Tetragonal Sr2LuRuO6 from first principles

This crystal was built from Sr2ScRuO6 (Fm-3m) by rearranging the Sc and Ru atoms into a pattern of space group P4/mmm, then replacing Sc by Lu.

How was it computed?
VASP relaxed the cell in r2SCAN, with PBE PAW potentials (O, Sr_sv, Ru_pv, Lu), a 520 eV cutoff, Gaussian smearing of 0.1 eV. A copy was also relaxed with PBEsol (VASP).

Computing times, on virtual CPUs of a shared Intel Xeon server
Method | k-points | One run
r2SCAN (VASP) | 8×8×4 | not given
r2SCAN (GPAW) | 8×8×4 | 17 min on 8 CPUs
PBEsol (VASP) | 8×8×4 | not given
MVS (VASP) | 8×8×4 | not given
LAK (VASP) | 8×8×4 | not given
PBEsol+DMFT (w2dynamics) | 8×8×4 | not given
One run is the wall time to compute the 10-atom cell from scratch, at fixed geometry with those k-points, plus any analysis of its bands, orbitals and charges, which differs between methods. DMFT's k-points and times are for primitive cells, which can have fewer atoms, and one run covers its bands and all the iterations of its loop.

A machine-learned potential finds that this structure, once disturbed, distorts and gains at least 62 meV per atom. r2SCAN tends to overstate a metal's moments. r2SCAN often misses the gap of magnetic compounds like this one. The density of states is a broadened average over interpolated bands, and can be 20% or more from the value at the Fermi level itself. Bulk Sr2LuRuO6 was computed with parallel spins. At its relaxed geometry under PBEsol, one antiparallel start ends about 30 meV per magnetic atom lower, so the moment, gap and stability given are not the ground state's.

Where are the atoms?
data_Sr2LuRuO6
_symmetry_space_group_name_H-M 'P4/mmm'
_symmetry_Int_Tables_number 123
_cell_length_a 4.114
_cell_length_b 4.114
_cell_length_c 8.13
_cell_angle_alpha 90
_cell_angle_beta 90
_cell_angle_gamma 90
loop_
_atom_site_label
_atom_site_fract_x
_atom_site_fract_y
_atom_site_fract_z
O1 0 0.5 0.5
O2 0 0.5 0
O3 0.5 0.5 0.2681
Lu1 0.5 0.5 0
Ru1 0.5 0.5 0.5
Sr1 0 0 0.246

What does the calculation predict?
Method | Formation energy (eV/atom) | Spin moment per atom (μB) | Volume per atom (Å³) | Density of states at E_F (states/eV per atom)
r2SCAN | −2.588 | 0.27 | 13.76 | 0.19
PBEsol | −2.382 | 0.25 | 13.51 | 0.39

It has no band gap in r2SCAN, and the states at the Fermi level are mainly O p, Lu f and Ru d. The hybrid HSE06 in the program VASP has no result, as it failed a test of convergence. Dynamical mean-field theory (PBEsol+DMFT in w2dynamics; U = 4.8 eV and J = 0.62 eV on Ru d; a static U of 8 eV on O p; no 4f states) describes the paramagnet at 600 K. Such results depend on U and J, and some true Mott insulators stay metals. The paramagnet is a bad metal, in which d electrons of Ru scatter too strongly to form quasiparticles, so it has no mass enhancement. It has unscreened d moments of up to 2.3 μB.

What has been measured?
A sample of this composition has been made, with a cell that fits P21/c (Doi, 2002).

What is known of its stability?
At 0 K, the machine-learned potential SevenNet-0 finds it unstable, with imaginary vibration at the zone centre (down to 177i cm⁻¹).